LuFeGa5 (P4/mmm)

This crystal was modelled from UFeGa5 (P4/mmm) by replacing U by Lu.

The geometry is from PBEsol (our DFT code, 420 eV cutoff) under symmetry constraints. Single-point runs followed with the hybrid HSE06 (our DFT code) and the hybrid HSE03 (our DFT code). Values from the machine-learned potential PET-OMat-S follow a separate relaxation.

Computing times, on virtual CPUs of a shared AMD EPYC server
Method | k-points | One run
PBEsol (our DFT code) | 9×9×6 | 50 s on 1 CPU
r2SCAN (VASP) | 9×9×6 | not given
OFR2 (VASP) | 9×9×6 | not given
HSE06 (our DFT code) | 7×7×5 | 2 min on 8 CPUs
HSE03 (our DFT code) | 7×7×5 | 1.9 min on 8 CPUs
PET-OMat-S | n/a | under 1 s on 1 CPU
PBEsol+DMFT (w2dynamics) | 10×10×6 | not given
One run is the wall time to compute the 7-atom cell from scratch, at fixed geometry with those k-points, plus any analysis of its bands, orbitals and charges, which differs between methods. DMFT's k-points and times are for primitive cells, which can have fewer atoms, and one run covers its bands and all the iterations of its loop.

The properties listed below are for a state with no moment on Fe. Bulk LuFeGa5 was computed without spin, since parallel spins gain little or nothing in it. At its relaxed geometry under PBEsol, an antiparallel start keeps its moments and ends about 5 meV per magnetic atom lower, which may be the k-mesh's error, so whether it is magnetic is left open. HSE06 tends to make a metal's bands too wide and its moments too large, so a GGA is often nearer to measurement. HSE03 tends to make a metal's bands too wide and its moments too large, so a GGA is often nearer to measurement. HSE03 is the screened hybrid HSE with about the range that was first printed for it, which is shorter than HSE06's. The density of states is a broadened average over interpolated bands, and can be 20% or more from the value at the Fermi level itself.

The crystal is tetragonal (P4/mmm). Its primitive cell in POSCAR format:
LuFeGa5
1.0
2.9154 0 2.9154
-2.9154 0 2.9154
0 -6.6728 0
Fe Ga Lu
1 5 1
Direct
0 0 0.5
0.5 0.5 0
0.5 0 0.3087
0 0.5 0.3087
0.5 0 0.6913
0 0.5 0.6913
0 0 0

Formation energy (eV/atom): PBEsol gives −0.427, PET-OMat-S gives −0.369
Volume per atom (Å³): PBEsol gives 16.20, PET-OMat-S gives 17.08
Bulk modulus (GPa): PET-OMat-S gives 87
Density of states at E_F (states/eV per atom): PBEsol gives 0.42, HSE06 gives 0.29, HSE03 gives 0.31
Highest phonon at Γ (cm⁻¹): PBEsol gives 284, PET-OMat-S gives 271

It has no band gap in PBEsol, and the states at the Fermi level are mainly Fe d and Ga p. It has none in HSE06 or HSE03 either. Dynamical mean-field theory (PBEsol+DMFT in w2dynamics; U = 6.6 eV and J = 0.82 eV on Fe d; no 4f states) describes the paramagnet at 600 K. Such results depend on U and J. The paramagnet is a Fermi liquid. It has a mass enhancement of 1.3 and no large unscreened d moment.

At 0 K, PBEsol finds no imaginary vibration at the zone centre, though PET-OMat-S finds it unstable, with imaginary vibration in a supercell of 56 atoms (down to 34i cm⁻¹).